Computed properties of HfNb3S4O4 (Cmmm)

This crystal was built from HfTi3O8 (Cmmm; itself made from TiO2 by substitution) by replacing 50% of the O by S in an ordered pattern, then replacing Ti by Nb.

Structure relaxed by PBE in the program VASP. Relaxed separately: the machine-learned potential MACE-MPA-0.

Computing times, on virtual CPUs of a shared server
Method | k-points | One run
PBE (VASP) | 6×6×5 | 3.9 min on 2 CPUs
MACE-MPA-0 | n/a | 1 s on 1 CPU
One run is the wall time to compute the 12-atom cell from scratch, at fixed geometry with those k-points, plus any analysis of its bands, orbitals and charges, which differs between methods.

A machine-learned potential finds that this structure, once disturbed, distorts and gains at least 9 meV per atom. The density of states is a broadened average over interpolated bands, and can be 20% or more from the value at the Fermi level itself. The formation energy's elemental references include the S8 molecule.

data_HfNb3S4O4
_symmetry_space_group_name_H-M 'Cmmm'
_symmetry_Int_Tables_number 65
_cell_length_a 6.798
_cell_length_b 8.65
_cell_length_c 6.508
_cell_angle_alpha 90
_cell_angle_beta 90
_cell_angle_gamma 90
loop_
_atom_site_label
_atom_site_fract_x
_atom_site_fract_y
_atom_site_fract_z
S1 0 0.2861 0.2566
O1 0.1837 0 0
O2 0.1869 0 0.5
Nb1 0 0 0.2508
Nb2 0 0.5 0.5
Hf1 0 0.5 0

Method | Formation energy (eV/atom) | Volume per atom (Å³) | Density of states within 0.4 eV of E_F (states/eV per atom)
PBE | −1.790 | 15.95 | 0.50
MACE-MPA-0 | n/a | 16.20 | n/a

It has no band gap in PBE, and the states at the Fermi level are mainly Nb d.

At 0 K, MACE-MPA-0 finds it unstable, with imaginary vibration at the zone centre (down to 148i cm⁻¹).